NbCu (I41/amd)

This crystal was built from NbAl (I41/amd; itself made from Nb by substitution) by replacing Al by Cu.

We optimised the atoms and lattice with plane-wave PBEsol, keeping the symmetry. For comparison we relaxed it with the machine-learned potential PET-MAD-S 1.6.

Computing times, on virtual CPUs of a shared Intel Xeon (Granite Rapids) server
Method | k-points | One run
PBEsol | 13×13×13 | 1.9 min on 1 CPU
r2SCAN | 13×13×13 | 73 s on 1 CPU
PET-MAD-S 1.6 | n/a | under 1 s on 1 CPU
One run is the wall time to compute the 4-atom cell from scratch, at fixed geometry with those k-points, plus any analysis of its bands, orbitals and charges, which differs between methods.

PBEsol: This metal's shear constants change too much with the k-mesh or smearing to give. The plasma energy is the unscreened one, from the bands' slopes on the Fermi surface, which was sampled on a fine grid of its own, and not on the k-mesh. It is not the plasmon's energy, which is shifted by transitions between bands. Among metals that have been measured, Drude fits to optical data mostly come within 10% of such values for simple and noble metals. They are up to about 40% lower for transition metals and their compounds, and lower still for strongly correlated ones. The mean over directions is a root mean square. The product ρλ of resistivity and mean free path follows from the Fermi surface alone, which was sampled on a fine grid of its own, and not on the k-mesh. It assumes one mean free path λ for all electrons, and gives neither ρ nor λ by itself. The smaller it is, the less resistivity a thin film's or wire's surfaces add. As a guide to real films it is rough: among metals that have been measured, fits to resistivity against thickness match it for some, and are larger for most, at times tenfold. The mean over directions is a harmonic one, and can be far from the value in any one direction: here the values in the basal plane and along c differ by a factor of up to 2.2.

Method | Formation energy (eV/atom) | Volume per atom (Å³) | Drude plasma energy (mean over directions), in eV | Resistivity times mean free path, ρλ (mean over directions), in 10⁻¹⁶ Ω m²
PBEsol | 0.199 | 14.65 | 4.90 | 8.0
PET-MAD-S 1.6 | 0.254 | 15.07 | n/a | n/a

It has no band gap in PBEsol, and the states at the Fermi level are mainly Nb d.

At 0 K, PET-MAD-S 1.6 finds it unstable against strain. In PBEsol it is unstable against its elements.

The crystal is tetragonal, I41/amd (No. 141, origin choice 1), with a = 3.777 Å, c = 8.214 Å. Its sites are Cu 4a (0, 0, 0); Nb 4b (0, 0, 1/2).